Relaxed structures: PdNi3

Films of PdNi3 with (111) faces were cut to different thicknesses. Each has the bulk's composition, and bare surfaces. The in-plane lattice was held at the bulk's, and all atoms relaxed.

The (111) surface of PdNi3 (Pm-3m), 4.2 Å film, spin-polarized, relaxed in PBE (VASP):
8
Lattice="5.1535 0 0 -2.5767 4.463 0 0 0 15.1039" pbc="T T F"
Pd 2.577 1.488 6.388
Ni 0 1.472 6.58
Ni -1.302 3.727 6.58
Ni 1.302 3.727 6.58
Ni 1.275 0.736 8.524
Ni 3.879 0.736 8.524
Ni 2.577 2.991 8.524
Pd 0 2.975 8.715
